Trigonal PdAuSn from first principles

This crystal was derived from AgInSb (R3m; itself made from In by substitution) by replacing Sb by Sn, then replacing Ag by Pd, then replacing In by Au.

We optimised the atoms and lattice with plane-wave r2SCAN in VASP, keeping the symmetry. We then ran RPA@r2SCAN (VASP) on the result. For comparison we relaxed it with PBEsol (GPAW) and the machine-learned potential PET-OMat-S.

Computing times, on virtual CPUs of a shared Intel Xeon server
Method | k-points | One run
r2SCAN (VASP) | 13×13×13 | not given
r2SCAN (GPAW) | 13×13×13 | 3.8 min on 8 CPUs
PBEsol (GPAW) | 13×13×13 | 54 s on 8 CPUs
MS-PBEl (VASP) | 13×13×13 | not given
RPA@r2SCAN (VASP) | n/a | not given
PET-OMat-S | n/a | under 1 s on 1 CPU
PBEsol+DMFT (w2dynamics) | 10×10×10 | not given
One run is the wall time to compute the 3-atom cell from scratch, at fixed geometry with those k-points, plus any analysis of its bands, orbitals and charges, which differs between methods. The RPA's time for a cell covers about twenty starts of its program, on the primitive cell and several k-meshes, which count as one run. DMFT's k-points and times are for primitive cells, which can have fewer atoms, and one run covers its bands and all the iterations of its loop.

The cell's proportions changed by 68% as it relaxed. A machine-learned potential finds that this structure, once disturbed, distorts and gains at least 35 meV per atom. The RPA's numerical error is about 5 meV per atom in a crystal with a clear gap and 15 in one without, or at times three times that, so it doesn't resolve smaller differences. The Fermi velocity is from interpolated bands, which at times puts it 10 to 20% too low. The density of states is a broadened average over interpolated bands, and can be 20% or more from the value at the Fermi level itself.

Property | Method and value
Formation energy (eV/atom) | r2SCAN gives −0.199, PBEsol gives −0.214, RPA@r2SCAN gives −0.181, PET-OMat-S gives −0.228
Volume per atom (Å³) | r2SCAN gives 20.60, PBEsol gives 20.08, PET-OMat-S gives 21.22
Density of states at E_F (states/eV per atom) | r2SCAN gives 0.39, PBEsol gives 0.40
Mean Fermi velocity (10⁵ m/s) | r2SCAN gives 9.3, PBEsol gives 8.9

It has no band gap in r2SCAN. Dynamical mean-field theory (PBEsol+DMFT in w2dynamics; U = 5.1 eV and J = 0.7 eV on Pd d) describes the paramagnet at 600 K. Such results depend on U and J. The paramagnet is a Fermi liquid. It has a mass enhancement of 1.0 and no large unscreened d moment.

At 0 K, PET-OMat-S finds almost no stiffness against one strain.

The crystal is trigonal (R3m). Its primitive cell in extended XYZ format, in Å:
3
Lattice="1.9829 3.4344 0 -1.9829 3.4344 0 0 -2.2896 4.5377" pbc="T T T"
Pd 0 0 2.95
Au 0 0 0.009
Sn 0 4.579 1.579